Relaxed structures: NbVN2

Biaxial strain was applied to NbVN2 in the (0001) plane. Positive strain is tensile. The atoms and the rest of the lattice relaxed, so that the only stress is the imposed one.

NbVN2 (P-6), -3% biaxial strain in the (0001) plane, relaxed in PBEsol:
{"group": "P-6", "cell": {"a": 4.761, "c": 5.555}, "sites": [["N", "6l", 0.0134, 0.34, 0.2562], ["Nb", "1a", 0, 0, 0], ["Nb", "1e", "2/3", "1/3", 0], ["Nb", "1f", "2/3", "1/3", 0.5], ["V", "1b", 0, 0, 0.5], ["V", "1c", "1/3", "2/3", 0], ["V", "1d", "1/3", "2/3", 0.5]]}

NbVN2 (P-6), -1.5% biaxial strain in the (0001) plane, relaxed in PBEsol:
{"group": "P-6", "cell": {"a": 4.834, "c": 5.523}, "sites": [["N", "6l", 0.0131, 0.3399, 0.2558], ["Nb", "1a", 0, 0, 0], ["Nb", "1e", "2/3", "1/3", 0], ["Nb", "1f", "2/3", "1/3", 0.5], ["V", "1b", 0, 0, 0.5], ["V", "1c", "1/3", "2/3", 0], ["V", "1d", "1/3", "2/3", 0.5]]}

NbVN2 (P-6), +1.5% biaxial strain in the (0001) plane, relaxed in PBEsol:
{"group": "P-6", "cell": {"a": 4.982, "c": 5.467}, "sites": [["N", "6l", 0.0123, 0.3397, 0.255], ["Nb", "1a", 0, 0, 0], ["Nb", "1e", "2/3", "1/3", 0], ["Nb", "1f", "2/3", "1/3", 0.5], ["V", "1b", 0, 0, 0.5], ["V", "1c", "1/3", "2/3", 0], ["V", "1d", "1/3", "2/3", 0.5]]}

NbVN2 (P-6), +3% biaxial strain in the (0001) plane, relaxed in PBEsol:
{"group": "P-6", "cell": {"a": 5.055, "c": 5.444}, "sites": [["N", "6l", 0.0118, 0.3395, 0.2545], ["Nb", "1a", 0, 0, 0], ["Nb", "1e", "2/3", "1/3", 0], ["Nb", "1f", "2/3", "1/3", 0.5], ["V", "1b", 0, 0, 0.5], ["V", "1c", "1/3", "2/3", 0], ["V", "1d", "1/3", "2/3", 0.5]]}

NbVN2 (P-6), +3% biaxial strain in the (0001) plane, other dimensions held, relaxed in PBEsol:
{"group": "P-6", "cell": {"a": 5.055, "c": 5.493}, "sites": [["N", "6l", 0.0111, 0.3391, 0.2546], ["Nb", "1a", 0, 0, 0], ["Nb", "1e", "2/3", "1/3", 0], ["Nb", "1f", "2/3", "1/3", 0.5], ["V", "1b", 0, 0, 0.5], ["V", "1c", "1/3", "2/3", 0], ["V", "1d", "1/3", "2/3", 0.5]]}
